Computed properties of TiMoAl4 (Imma)

The starting structure is that of TiAl2 (I4_1/amd), with 1/2 of the Ti replaced by Mo in one ordered arrangement.

Method
Structure relaxed by r2SCAN in our DFT code. Also run on that structure: the hybrid HSE06 (our DFT code). Relaxed separately: PBEsol (our DFT code).

Computing times, on virtual CPUs of a shared AMD EPYC server
Method | k-points | One run
r2SCAN (our DFT code) | 9×9×9 | 65 s on 8 CPUs
r2SCAN (VASP) | 9×9×9 | not given
PBEsol (our DFT code) | 9×9×9 | 61 s on 6 CPUs
r2SCAN (our DFT code, second run) | 9×9×9 | 81 s on 2 CPUs
HSE06 (our DFT code) | 9×9×9 | 77 s on 16 CPUs
HSE12 (our DFT code) | 9×9×9 | 88 s on 16 CPUs
PBEsol+DMFT (w2dynamics) | 10×10×10 | not given
One run is the wall time to compute the 12-atom cell from scratch, at fixed geometry with those k-points, plus any analysis of its bands, orbitals and charges, which differs between methods. DMFT's k-points and times are for primitive cells, which can have fewer atoms, and one run covers its bands and all the iterations of its loop.

r2SCAN tends to overstate a metal's moments. HSE06 tends to make a metal's bands too wide and its moments too large, so a GGA is often nearer to measurement. The density of states is a broadened average over interpolated bands, and can be 20% or more from the value at the Fermi level itself. The spins were started parallel, and another order may lie lower.

Structure
Orthorhombic, Imma (No. 74), with a = 3.778 Å, b = 4.028 Å, c = 24.222 Å
Al 4e (0, 1/4, 0.2894), 4e (0, 1/4, 0.1244), 4e (0, 1/4, 0.6256), 4e (0, 1/4, 0.4644)
Ti 4e (0, 3/4, 0.2039)
Mo 4e (0, 3/4, 0.0518)

Properties
Formation energy (eV/atom): r2SCAN gives −0.343, PBEsol gives −0.297
Spin moment per atom (μB): r2SCAN gives 0.08, HSE06 gives 0.09, PBEsol gives 0.01
Volume per atom (Å³): r2SCAN gives 15.36, PBEsol gives 15.18
Density of states within 0.4 eV of E_F (states/eV per atom): r2SCAN gives 0.44, HSE06 gives 0.29, PBEsol gives 0.60

It has no band gap in r2SCAN, and the states at the Fermi level are mainly Ti d and Mo d. It has none in HSE06 or HSE12 either. The force field EAM has no result, as it relaxes the parent to another structure. Dynamical mean-field theory (PBEsol+DMFT in w2dynamics; U = 3.2 eV and J = 0.53 eV on Mo d; U = 3.7 eV and J = 0.57 eV on Ti d) describes the paramagnet at 600 K. Such results depend on U and J. The paramagnet is a Fermi liquid. It has a mass enhancement of 1.3 and no large unscreened d moment.

Stability
At 0 K, the machine-learned potential MACE-MPA-0 finds it unstable, with imaginary vibration in a supercell of 48 atoms (down to 52i cm⁻¹).